Computed properties of TaNbPd2Si2 (Pmn21)

This crystal was modelled from HfNbPd2Si2 (Pmn21; itself made from HfPdSi by substitution) by replacing Hf by Ta.

Method
The geometry is from r2SCAN (VASP, 450 eV cutoff) under symmetry constraints. Values from the machine-learned potential PET-OMat-S follow a separate relaxation.

Computing times, on virtual CPUs of a shared Intel Xeon server
Method | k-points | One run
r2SCAN (VASP) | 9×5×5 | not given
r2SCAN (GPAW) | 9×5×5 | 5.7 min on 8 CPUs
LAK (VASP) | 9×5×5 | not given
PET-OMat-S | n/a | under 1 s on 1 CPU
One run is the wall time to compute the 12-atom cell from scratch, at fixed geometry with those k-points, plus any analysis of its bands, orbitals and charges, which differs between methods.

The density of states is a broadened average over interpolated bands, and can be 20% or more from the value at the Fermi level itself. A review of the runs doubts the density of states, as the average over energy may be far from the value at the Fermi level itself, and can even change the other way.

Structure
{"space_group": "Pmn21 (No. 31)", "abc_angstrom": [3.743, 6.455, 7.456], "angles": [90, 90, 90], "sites": [["Si", "2a", 0, 0.5196, 0.3688], ["Si", "2a", 0, 0.0189, 0.131], ["Nb", "2a", 0, 0.7768, 0.8385], ["Pd", "2a", 0, 0.8978, 0.4362], ["Pd", "2a", 0, 0.3979, 0.0632], ["Ta", "2a", 0, 0.2778, 0.6623]]}

Stability
At 0 K, PET-OMat-S finds no imaginary vibration in a supercell of 48 atoms.

Properties
Formation energy (eV/atom): r2SCAN gives −0.672, PET-OMat-S gives −0.670
Volume per atom (Å³): r2SCAN gives 15.01, PET-OMat-S gives 15.24
Bulk modulus (GPa): PET-OMat-S gives 194
Density of states within 0.4 eV of E_F (states/eV per atom): r2SCAN gives 0.51

It has no band gap in r2SCAN, and the states at the Fermi level are mainly Pd d, Nb d and Ta d.